Crystal record: Ta2CuAs4 (P-4m2)

This crystal was modelled from Zr2CuAs4 (P-4m2) by replacing Zr by Ta.

The geometry is from r2SCAN (our DFT code, 500 eV cutoff) under symmetry constraints. Values from PBEsol (our DFT code) and the machine-learned potential MACE-MPA-0 follow a separate relaxation.

Computing times, on virtual CPUs of a shared AMD EPYC server
Method | k-points | One run
r2SCAN (our DFT code) | 10×10×4 | 1.8 min on 1 CPU
PBEsol (our DFT code) | 10×10×4 | 64 s on 1 CPU
LAK (VASP) | 10×10×4 | not given
TASK (VASP) | 10×10×4 | not given
HSE06 (our DFT code) | 8×8×3 | 76 s on 4 CPUs
MACE-MPA-0 | n/a | under 1 s on 1 CPU
One run is the wall time to compute the 7-atom cell from scratch, at fixed geometry with those k-points, plus any analysis of its bands, orbitals and charges, which differs between methods.

The density of states is a broadened average over interpolated bands, and can be 20% or more from the value at the Fermi level itself.

{"space_group": "P-4m2 (No. 115)", "abc_angstrom": [3.671, 3.671, 9.034], "angles": [90, 90, 90], "sites": [["Cu", "1a", 0, 0, 0], ["As", "1c", 0.5, 0.5, 0.5], ["As", "1d", 0, 0, 0.5], ["As", "2g", 0.5, 0, 0.1712], ["Ta", "2g", 0, 0.5, 0.2846]]}

Property | r2SCAN | PBEsol | MACE-MPA-0
Formation energy (eV/atom) | −0.116 | −0.119 | −0.127
Volume per atom (Å³) | 17.39 | 16.99 | 17.16
Bulk modulus (GPa) | n/a | 132 | 139
Density of states at E_F (states/eV per atom) | 0.35 | 0.40 | n/a
Shear modulus (GPa) | n/a | 39 | 39
Debye temperature from elasticity (K) | n/a | 255 | 256
Highest phonon at Γ (cm⁻¹) | n/a | 279 | 242

It has no band gap in r2SCAN, and the states at the Fermi level are mainly Ta d. It has none in HSE06 either.

At 0 K, PBEsol finds no imaginary vibration at the zone centre, though MACE-MPA-0 finds it unstable, with imaginary vibration in a supercell of 28 atoms (down to 53i cm⁻¹).